Relaxed structures: Li6SbBi

In strained Li6SbBi, one Bi atom in 4 was replaced by Ge, Sn or Te. All runs used one cell of 32 atoms, in which the atoms and the lattice normal to the strained plane relaxed.

Li6SbBi (R-3m), under -0.5% of biaxial strain in the (0001) plane ({111} on the underlying cubic axes), relaxed in PBEsol (GPAW):
{"group": "R-3m", "cell": {"a": 4.621, "c": 22.839}, "sites": [["Bi", "3a", 0, 0, 0], ["Li", "6c", 0, 0, 0.1264], ["Li", "6c", 0, 0, 0.25], ["Li", "6c", 0, 0, 0.3764], ["Sb", "3b", 0, 0, 0.5]]}

Ge substituting for Bi in Li6SbBi (R-3m), under -0.5% of biaxial strain in the (0001) plane ({111} on the underlying cubic axes), 1 in 4, spin-polarized, relaxed in PBEsol (GPAW):
{"group": "R-3m", "cell": {"a": 9.242, "c": 22.711}, "sites": [["Bi", "9e", 0, 0.5, 0], ["Ge", "3a", 0, 0, 0], ["Li", "6c", 0, 0, 0.1208], ["Li", "6c", 0, 0, 0.2492], ["Li", "6c", 0, 0, 0.3768], ["Li", "18h", 0.0002, 0.5001, 0.8737], ["Li", "18h", 0.004, 0.502, 0.7498], ["Li", "18h", 0.0143, 0.5072, 0.6249], ["Sb", "3b", 0, 0, 0.5], ["Sb", "9d", 0, 0.5, 0.5]]}

Sn substituting for Bi in Li6SbBi (R-3m), under -0.5% of biaxial strain in the (0001) plane ({111} on the underlying cubic axes), 1 in 4, spin-polarized, relaxed in PBEsol (GPAW):
{"group": "R-3m", "cell": {"a": 9.242, "c": 22.88}, "sites": [["Bi", "9e", 0, 0.5, 0], ["Li", "6c", 0, 0, 0.1243], ["Li", "6c", 0, 0, 0.249], ["Li", "6c", 0, 0, 0.3773], ["Li", "18h", 0.0014, 0.5007, 0.1265], ["Li", "18h", 0.0038, 0.5019, 0.6233], ["Li", "18h", 0.007, 0.5035, 0.749], ["Sb", "3b", 0, 0, 0.5], ["Sb", "9d", 0, 0.5, 0.5], ["Sn", "3a", 0, 0, 0]]}

Te substituting for Bi in Li6SbBi (R-3m), under -0.5% of biaxial strain in the (0001) plane ({111} on the underlying cubic axes), 1 in 4, spin-polarized, relaxed in PBEsol (GPAW):
{"group": "R-3m", "cell": {"a": 9.242, "c": 22.897}, "sites": [["Bi", "9e", 0, 0.5, 0], ["Li", "6c", 0, 0, 0.1277], ["Li", "6c", 0, 0, 0.251], ["Li", "6c", 0, 0, 0.3752], ["Li", "18h", 0.0002, 0.5001, 0.6232], ["Li", "18h", 0.0047, 0.5023, 0.8741], ["Li", "18h", 0.013, 0.5065, 0.2465], ["Sb", "3b", 0, 0, 0.5], ["Sb", "9d", 0, 0.5, 0.5], ["Te", "3a", 0, 0, 0]]}
